CoAg (P63/mmc)

The starting structure is that of Ag (P6_3/mmc), with half of the Ag replaced by Co in one ordered arrangement.

How was it computed?
Structure relaxed by PBE in the program Quantum ESPRESSO. Also run on that structure: SCAN (GPAW). Relaxed separately: PBEsol (GPAW).

Computing times, on virtual CPUs of a shared server
Method | k-points | One run
PBE (Quantum ESPRESSO) | 17×17×5 | not given
PBEsol (GPAW) | 17×17×5 | 2.8 min on 6 CPUs
SCAN (GPAW) | 17×17×5 | 5.8 min on 8 CPUs
One run is the wall time to compute the 4-atom cell from scratch, at fixed geometry with those k-points, plus any analysis of its bands, orbitals and charges, which differs between methods.

The density of states is a broadened average over interpolated bands, and can be 20% or more from the value at the Fermi level itself. The spins were started parallel.

Where are the atoms?
The crystal is hexagonal (P63/mmc). Its primitive cell in POSCAR format:
CoAg
1.0
2.7192 0 0
-1.3596 2.3549 0
0 0 9.1313
Co Ag
2 2
Direct
0.3333 0.6667 0.25
0.6667 0.3333 0.75
0 0 0
0 0 0.5

What does the calculation predict?
Property | Method and value
Formation energy (eV/atom) | PBE gives 0.442, PBEsol gives 0.451
Spin moment per atom (μB) | PBE gives 0.90, SCAN gives 0.94, PBEsol gives 0.86
Volume per atom (Å³) | PBE gives 14.62, PBEsol gives 13.79
Density of states within 0.4 eV of E_F (states/eV per atom) | PBE gives 1.13, SCAN gives 0.59, PBEsol gives 1.14

It has no band gap in PBE, and the states at the Fermi level are mainly Co d.

What is known of its stability?
In PBE it is unstable against its elements.